Relaxed structures: Sc3NiZn2

In Sc3NiZn2, a fraction x of the Sc atoms was replaced by Y. Every composition used one cell of 12 atoms with 6 of these sites, and the atoms and the lattice relaxed.

Sc3NiZn2 (P2/m), relaxed in r2SCAN:
{"group": "P2/m", "cell": {"a": 4.655, "b": 3.258, "c": 7.284, "beta": 108.63}, "sites": [["Ni", "1e", 0.5, 0.5, 0], ["Sc", "1a", 0, 0, 0], ["Sc", "2m", 0.3444, 0, 0.6882], ["Zn", "2n", 0.1738, 0.5, 0.3483]]}

Sc3NiZn2 (P2/m), relaxed in PBEsol:
{"group": "P2/m", "cell": {"a": 4.617, "b": 3.221, "c": 7.231, "beta": 108.51}, "sites": [["Ni", "1e", 0.5, 0.5, 0], ["Sc", "1a", 0, 0, 0], ["Sc", "2m", 0.3449, 0, 0.689], ["Zn", "2n", 0.1744, 0.5, 0.35]]}

Sc3NiZn2 (P2/m), relaxed in r2SCAN+rVV10:
{"group": "P2/m", "cell": {"a": 4.637, "b": 3.247, "c": 7.258, "beta": 108.62}, "sites": [["Ni", "1e", 0.5, 0.5, 0], ["Sc", "1a", 0, 0, 0], ["Sc", "2m", 0.3438, 0, 0.688], ["Zn", "2n", 0.1743, 0.5, 0.3482]]}

Sc3NiZn2 (P2/m), relaxed in HSE06:
{"group": "P2/m", "cell": {"a": 4.697, "b": 3.272, "c": 7.325, "beta": 108.68}, "sites": [["Ni", "1e", 0.5, 0.5, 0], ["Sc", "1a", 0, 0, 0], ["Sc", "2m", 0.3457, 0, 0.6915], ["Zn", "2n", 0.1751, 0.5, 0.3499]]}

Sc3NiZn2 (P2/m), relaxed in HISS:
{"group": "P2/m", "cell": {"a": 4.689, "b": 3.27, "c": 7.306, "beta": 108.67}, "sites": [["Ni", "1e", 0.5, 0.5, 0], ["Sc", "1a", 0, 0, 0], ["Sc", "2m", 0.346, 0, 0.6915], ["Zn", "2n", 0.1743, 0.5, 0.3495]]}

YSc5Ni2Zn4 (C2/m), relaxed in PBEsol:
{"group": "C2/m", "cell": {"a": 9.294, "b": 6.497, "c": 7.355, "beta": 108.33}, "sites": [["Ni", "4e", 0.25, 0.25, 0], ["Sc", "2b", 0, 0.5, 0], ["Sc", "4i", 0.1712, 0.5, 0.6924], ["Sc", "4i", 0.1734, 0, 0.6852], ["Y", "2a", 0, 0, 0], ["Zn", "8j", 0.0892, 0.2579, 0.3583]]}

YSc5Ni2Zn4 (C2/m), relaxed in HSE06:
{"group": "C2/m", "cell": {"a": 9.447, "b": 6.596, "c": 7.471, "beta": 108.66}, "sites": [["Ni", "4e", 0.25, 0.25, 0], ["Sc", "2b", 0, 0.5, 0], ["Sc", "4i", 0.1695, 0.5, 0.6938], ["Sc", "4i", 0.1742, 0, 0.687], ["Y", "2a", 0, 0, 0], ["Zn", "8j", 0.0902, 0.2566, 0.3576]]}

Y2ScNiZn2 (P2/m), relaxed in r2SCAN:
{"group": "P2/m", "cell": {"a": 4.922, "b": 3.448, "c": 7.518, "beta": 109.05}, "sites": [["Ni", "1e", 0.5, 0.5, 0], ["Sc", "1a", 0, 0, 0], ["Y", "2m", 0.3431, 0, 0.6863], ["Zn", "2n", 0.1649, 0.5, 0.3295]]}

Y2ScNiZn2 (P2/m), relaxed in PBEsol:
{"group": "P2/m", "cell": {"a": 4.866, "b": 3.414, "c": 7.438, "beta": 109.07}, "sites": [["Ni", "1e", 0.5, 0.5, 0], ["Sc", "1a", 0, 0, 0], ["Y", "2m", 0.3433, 0, 0.6867], ["Zn", "2n", 0.1659, 0.5, 0.3317]]}

Y2ScNiZn2 (P2/m), relaxed in r2SCAN+rVV10:
{"group": "P2/m", "cell": {"a": 4.902, "b": 3.434, "c": 7.488, "beta": 109.05}, "sites": [["Ni", "1e", 0.5, 0.5, 0], ["Sc", "1a", 0, 0, 0], ["Y", "2m", 0.3429, 0, 0.6859], ["Zn", "2n", 0.1649, 0.5, 0.3295]]}

Y2ScNiZn2 (P2/m), relaxed in HSE06:
{"group": "P2/m", "cell": {"a": 4.982, "b": 3.452, "c": 7.548, "beta": 109.17}, "sites": [["Ni", "1e", 0.5, 0.5, 0], ["Sc", "1a", 0, 0, 0], ["Y", "2m", 0.3459, 0, 0.6914], ["Zn", "2n", 0.1679, 0.5, 0.3361]]}

Y2ScNiZn2 (started in P2/m), relaxed in HISS:
{"group": "Cmmm", "cell": {"a": 4.983, "b": 14.252, "c": 3.444}, "sites": [["Ni", "2c", 0, 0.5, 0.5], ["Sc", "2a", 0, 0, 0], ["Y", "4i", 0, 0.346, 0], ["Zn", "4j", 0, 0.1685, 0.5]]}

Y5ScNi2Zn4 (C2/m), relaxed in PBEsol:
{"group": "C2/m", "cell": {"a": 9.799, "b": 6.858, "c": 7.56, "beta": 108.88}, "sites": [["Ni", "4e", 0.25, 0.25, 0], ["Sc", "2b", 0, 0.5, 0], ["Y", "2a", 0, 0, 0], ["Y", "4i", 0.1711, 0.5, 0.6922], ["Y", "4i", 0.1724, 0, 0.6838], ["Zn", "8j", 0.0859, 0.2585, 0.343]]}

Y5ScNi2Zn4 (C2/m), relaxed in HSE06:
{"group": "C2/m", "cell": {"a": 10.007, "b": 6.957, "c": 7.672, "beta": 109.0}, "sites": [["Ni", "4e", 0.25, 0.25, 0], ["Sc", "2b", 0, 0.5, 0], ["Y", "2a", 0, 0, 0], ["Y", "4i", 0.1714, 0.5, 0.696], ["Y", "4i", 0.174, 0, 0.6856], ["Zn", "8j", 0.0857, 0.2592, 0.3443]]}

Y3NiZn2 (P2/m), relaxed in r2SCAN:
{"group": "P2/m", "cell": {"a": 4.968, "b": 3.495, "c": 7.771, "beta": 108.6}, "sites": [["Ni", "1e", 0.5, 0.5, 0], ["Y", "1a", 0, 0, 0], ["Y", "2m", 0.3435, 0, 0.6864], ["Zn", "2n", 0.1742, 0.5, 0.3497]]}

Y3NiZn2 (P2/m), relaxed in PBEsol:
{"group": "P2/m", "cell": {"a": 4.912, "b": 3.451, "c": 7.688, "beta": 108.61}, "sites": [["Ni", "1e", 0.5, 0.5, 0], ["Y", "1a", 0, 0, 0], ["Y", "2m", 0.3439, 0, 0.6877], ["Zn", "2n", 0.1759, 0.5, 0.3518]]}

Y3NiZn2 (P2/m), relaxed in r2SCAN+rVV10:
{"group": "P2/m", "cell": {"a": 4.945, "b": 3.481, "c": 7.737, "beta": 108.61}, "sites": [["Ni", "1e", 0.5, 0.5, 0], ["Y", "1a", 0, 0, 0], ["Y", "2m", 0.3436, 0, 0.6863], ["Zn", "2n", 0.1743, 0.5, 0.3499]]}

Y3NiZn2 (P2/m), relaxed in HSE06:
{"group": "P2/m", "cell": {"a": 5.001, "b": 3.509, "c": 7.81, "beta": 108.59}, "sites": [["Ni", "1e", 0.5, 0.5, 0], ["Y", "1a", 0, 0, 0], ["Y", "2m", 0.3449, 0, 0.6887], ["Zn", "2n", 0.1751, 0.5, 0.3518]]}

Y3NiZn2 (P2/m), relaxed in HISS:
{"group": "P2/m", "cell": {"a": 4.999, "b": 3.506, "c": 7.812, "beta": 108.63}, "sites": [["Ni", "1e", 0.5, 0.5, 0], ["Y", "1a", 0, 0, 0], ["Y", "2m", 0.3444, 0, 0.6885], ["Zn", "2n", 0.1757, 0.5, 0.3517]]}
